Tetragonal SnPb2S2Se from first principles

This crystal was derived from MgPb2S2Se (I4/mmm; itself made from PbS by substitution) by replacing Mg by Sn.

Method
VASP relaxed the cell in r2SCAN, with PBE PAW potentials (S, Se, Sn_d, Pb_d), a 450 eV cutoff, Gaussian smearing of 0.1 eV. A copy was also relaxed with PBEsol (GPAW) and the machine-learned potential PET-OMAD-S.

Computing times, on virtual CPUs of a shared server
Method | k-points | One run
r2SCAN (VASP) | 9×9×9 | not given
r2SCAN (GPAW) | 9×9×9 | 19 min on 8 CPUs
PBEsol (GPAW) | 9×9×9 | 4.8 min on 8 CPUs
r2SCAN+rVV10 (VASP) | 9×9×9 | not given
PET-OMAD-S | n/a | under 1 s on 1 CPU
One run is the wall time to compute the 6-atom cell from scratch, at fixed geometry with those k-points, plus any analysis of its bands, orbitals and charges, which differs between methods.

The formation energy's elemental references include the S8 molecule.

Structure
The crystal is tetragonal (I4/mmm). Its primitive cell in POSCAR format:
SnPb2S2Se
1.0
0 -4.2348 0
-4.2348 0 0
2.1174 -2.1174 -8.9851
Sn S Se Pb
1 2 1 2
Direct
0.5 0.5 0
0.3366 0.6634 0.3269
0.6634 0.3366 0.6731
0 0 0
0.1692 0.8308 0.6615
0.8308 0.1692 0.3385

Sn has 2 S at 2.94 and 4 Se at 2.99 Å; Pb has 5 S at 3.00 to 3.01 and 1 Se at 3.04 Å.

Properties
Property | Method and value
Formation energy (eV/atom) | r2SCAN gives −0.581, PBEsol gives −0.513, PET-OMAD-S gives −0.514
Volume per atom (Å³) | r2SCAN gives 26.86, PBEsol gives 25.76, PET-OMAD-S gives 25.87
Bulk modulus (GPa) | PBEsol gives 58, PET-OMAD-S gives 53
Shear modulus (GPa) | PBEsol gives 31, PET-OMAD-S gives 24
Debye temperature from elasticity (K) | PBEsol gives 230, PET-OMAD-S gives 204
Highest TO phonon at Γ (cm⁻¹) | PBEsol gives 167, PET-OMAD-S gives 171

It has no band gap in r2SCAN.

Stability
The polar vibrations of monochalcogenides of Ge, Sn or Pb are sensitive to the pseudopotential, the basis and, with a narrow gap or none, the k-mesh. Under one functional, two programs can differ on them by tens of cm⁻¹, and even on whether the cell is stable, so a difference between methods needn't come from the functional. At 0 K, PBEsol finds no imaginary vibration at the zone centre.